Relaxed structures: PdNi3Si4

One point defect at a time was put into PdNi3Si4: Si vacancy (site 2 of 4); Si-on-Ni antisite (site 3 of 3). The perfect cell has 32 atoms. Its lattice was held, and the atoms relaxed.

A neutral Si vacancy (site 2 of 4) in PdNi3Si4 (Pm), 32-atom cell, relaxed in PBEsol:
31
Lattice="-5.2326 0 -5.6805 5.2593 0 -5.7052 -5.246 -6.707 0.0123" pbc="T T T"
Pd -2.68 -5.045 -9.575
Pd -2.621 -1.688 -9.585
Si -4.364 -3.384 -8.96
Si -6.015 -5.136 -8.087
Si -0.769 -1.571 -8.1
Si -0.909 -5.031 -8.005
Ni -2.579 -3.353 -7.41
Ni -2.544 0 -7.421
Ni 2.691 0 -7.381
Ni -5.19 -3.392 -6.78
Ni 0.056 -3.315 -6.792
Ni 0.044 0 -6.698
Si -3.599 -5.054 -6.223
Si -3.593 -1.682 -6.187
Si 1.647 -1.653 -6.236
Si -6.867 -3.392 -5.283
Si -1.621 -3.315 -5.296
Si 3.665 0 -5.301
Si -1.635 0 -5.245
Ni -0.074 -4.98 -4.691
Ni -5.32 -1.727 -4.678
Ni -5.26 -5.016 -4.606
Ni -0.014 -1.691 -4.618
Pd -2.635 -5.019 -3.892
Pd -2.693 -1.662 -3.883
Si -4.377 -3.323 -3.267
Si 0.888 0 -3.264
Si -0.923 -1.676 -2.313
Ni -2.593 -3.354 -1.718
Ni 0.089 0 -1.07
Si -3.606 -5.025 -0.494

A neutral Si-on-Ni antisite (site 3 of 3) in PdNi3Si4 (Pm), 32-atom cell, relaxed in PBEsol:
32
Lattice="-5.2326 0 -5.6805 5.2593 0 -5.7052 -5.246 -6.707 0.0123" pbc="T T T"
Pd -2.57 -5.03 -9.605
Pd -2.64 -1.639 -9.582
Si -4.358 -6.702 -8.96
Si -4.358 -3.358 -8.96
Si -6.128 -5.03 -8.043
Si -0.874 -1.651 -8.003
Si -0.946 -5.03 -7.843
Ni -2.568 -3.308 -7.453
Ni 2.678 -0.045 -7.465
Ni -7.814 -6.69 -7.425
Ni -5.171 -6.672 -6.751
Ni -5.171 -3.389 -6.751
Ni 0.096 -3.34 -6.737
Si -3.487 -5.03 -6.32
Si -3.613 -1.688 -6.212
Si 1.633 -1.666 -6.224
Si -1.606 -6.697 -5.311
Si -1.606 -3.363 -5.311
Si -6.912 -3.252 -5.333
Si -1.666 -0.101 -5.345
Si -5.249 -5.03 -4.622
Ni -0.004 -5.03 -4.641
Ni -0.034 -1.705 -4.637
Ni -5.28 -1.649 -4.624
Pd -2.663 -5.03 -3.936
Pd -2.654 -1.714 -3.889
Si -4.411 -3.289 -3.188
Si 0.835 -0.065 -3.2
Si -0.887 -1.703 -2.31
Ni -2.582 -3.37 -1.745
Ni 0.083 -0.013 -1.044
Si -3.581 -5.03 -0.505
